Relaxed structures: Ga5P2AsSb2

A uniaxial stress strained Ga5P2AsSb2 along [001]. Positive strain is tensile. Indices refer to the conventional cell of the ordered crystal (Cm). The atoms and the rest of the lattice relaxed, so that the only stress is the imposed one.

Ga5P2AsSb2 (Cm), -1.5% uniaxial strain along [001], relaxed in PBEsol (VASP):
{"group": "Cm", "cell": {"a": 13.447, "b": 4.082, "c": 9.792, "beta": 119.12}, "sites": [["As", "2a", 0.2989, 0.5, 0.4505], ["Ga", "2a", 0.0013, 0, 0.9748], ["Ga", "2a", 0.1038, 0.5, 0.4007], ["Ga", "2a", 0.2205, 0, 0.8287], ["Ga", "2a", 0.2843, 0.5, 0.1919], ["Ga", "2a", 0.3908, 0, 0.6002], ["P", "2a", 0.1986, 0, 0.0535], ["P", "2a", 0.4037, 0, 0.8484], ["Sb", "2a", 0.1052, 0.5, 0.6658], ["Sb", "2a", 0.4929, 0.5, 0.2355]]}

Ga5P2AsSb2 (Cm), -3% uniaxial strain along [001], relaxed in PBEsol (VASP):
{"group": "Cm", "cell": {"a": 13.435, "b": 4.095, "c": 9.643, "beta": 118.67}, "sites": [["As", "2a", 0.2988, 0.5, 0.4514], ["Ga", "2a", 0.0014, 0, 0.974], ["Ga", "2a", 0.1037, 0.5, 0.3996], ["Ga", "2a", 0.2209, 0, 0.8278], ["Ga", "2a", 0.2839, 0.5, 0.1908], ["Ga", "2a", 0.3908, 0, 0.599], ["P", "2a", 0.1984, 0, 0.0542], ["P", "2a", 0.4043, 0, 0.8495], ["Sb", "2a", 0.1053, 0.5, 0.6672], ["Sb", "2a", 0.4926, 0.5, 0.2365]]}

Ga5P2AsSb2 (Cm), -4.5% uniaxial strain along [001], relaxed in PBEsol (VASP):
{"group": "Cm", "cell": {"a": 13.425, "b": 4.109, "c": 9.494, "beta": 118.23}, "sites": [["As", "2a", 0.2986, 0.5, 0.4524], ["Ga", "2a", 0.0016, 0, 0.973], ["Ga", "2a", 0.1035, 0.5, 0.3984], ["Ga", "2a", 0.2214, 0, 0.8268], ["Ga", "2a", 0.2833, 0.5, 0.1895], ["Ga", "2a", 0.3908, 0, 0.5977], ["P", "2a", 0.1981, 0, 0.055], ["P", "2a", 0.4049, 0, 0.8508], ["Sb", "2a", 0.1054, 0.5, 0.6688], ["Sb", "2a", 0.4922, 0.5, 0.2376]]}

Ga5P2AsSb2 (Cm), -4.5% uniaxial strain along [001], other dimensions held, relaxed in PBEsol (VASP):
{"group": "Cm", "cell": {"a": 13.319, "b": 4.07, "c": 9.494, "beta": 118.43}, "sites": [["As", "2a", 0.2987, 0.5, 0.452], ["Ga", "2a", 0.0015, 0, 0.9727], ["Ga", "2a", 0.1034, 0.5, 0.399], ["Ga", "2a", 0.2217, 0, 0.828], ["Ga", "2a", 0.2833, 0.5, 0.1901], ["Ga", "2a", 0.3906, 0, 0.5979], ["P", "2a", 0.1984, 0, 0.0552], ["P", "2a", 0.4049, 0, 0.8502], ["Sb", "2a", 0.1054, 0.5, 0.6685], ["Sb", "2a", 0.4921, 0.5, 0.2364]]}
